Relaxed structures: In2PAs

Films of In2PAs with (11-20) faces were cut to different thicknesses. Each has the bulk's composition, and bare surfaces. Indices refer to the conventional cell of the ordered crystal (R-3m). On the cubic axes of the simpler crystal in which P and As aren't told apart, (11-20) is of the type {110}. The in-plane lattice was held at the bulk's, and all atoms relaxed.

The (11-20) surface of In2PAs (R-3m), 3.9 Å film, relaxed in PBEsol (Quantum ESPRESSO):
8
Lattice="6.8511 -0.011 0 -2.2214 6.398 0 0 0 14.9534" pbc="T T F"
As -1.111 3.199 6.244
P 3.426 -0.006 6.426
In 1.188 1.551 6.961
In 3.442 4.836 6.961
In 4.552 1.637 7.993
In 0.077 4.75 7.993
P 2.315 3.193 8.527
As 0 0 8.709

The (11-20) surface of In2PAs (R-3m), 5.9 Å film, relaxed in PBEsol (Quantum ESPRESSO):
12
Lattice="6.8511 -0.011 0 -2.2214 6.398 0 0 0 16.9068" pbc="T T F"
As -1.111 3.199 6.511
P 3.426 -0.006 6.578
In 1.239 1.599 6.595
In 3.391 4.788 6.595
As 0 0 8.453
In 4.52 1.576 8.453
P 2.315 3.193 8.453
In 0.11 4.811 8.453
P 3.426 -0.006 10.329
In 1.239 1.599 10.312
In 3.391 4.788 10.312
As -1.111 3.199 10.396

The (11-20) surface of In2PAs (R-3m), 7.8 Å film, relaxed in PBEsol (Quantum ESPRESSO):
16
Lattice="6.8511 -0.011 0 -2.2214 6.398 0 0 0 18.8602" pbc="T T F"
As -1.111 3.199 6.376
P 3.426 -0.006 6.469
In 1.219 1.596 6.713
In 3.41 4.791 6.713
In 4.526 1.591 8.208
In 0.103 4.796 8.208
As 0 0 8.53
P 2.315 3.193 8.489
As -1.111 3.199 10.33
P 3.426 -0.006 10.371
In 1.214 1.597 10.652
In 3.416 4.79 10.652
In 4.521 1.592 12.148
In 0.109 4.795 12.148
P 2.315 3.193 12.391
As 0 0 12.484

The (11-20) surface of In2PAs (R-3m), 9.8 Å film, relaxed in PBEsol (Quantum ESPRESSO):
20
Lattice="6.8511 -0.011 0 -2.2214 6.398 0 0 0 20.8136" pbc="T T F"
As -1.111 3.199 6.548
P 3.426 -0.006 6.566
In 1.223 1.592 6.638
In 3.407 4.795 6.638
In 4.506 1.564 8.367
In 0.124 4.823 8.367
As 0 0 8.508
P 2.315 3.193 8.49
P 3.426 -0.006 10.407
In 1.238 1.624 10.407
As -1.111 3.199 10.407
In 3.392 4.763 10.407
As 0 0 12.306
P 2.315 3.193 12.323
In 4.506 1.564 12.447
In 0.124 4.823 12.447
P 3.426 -0.006 14.248
In 1.223 1.592 14.176
In 3.407 4.795 14.176
As -1.111 3.199 14.266
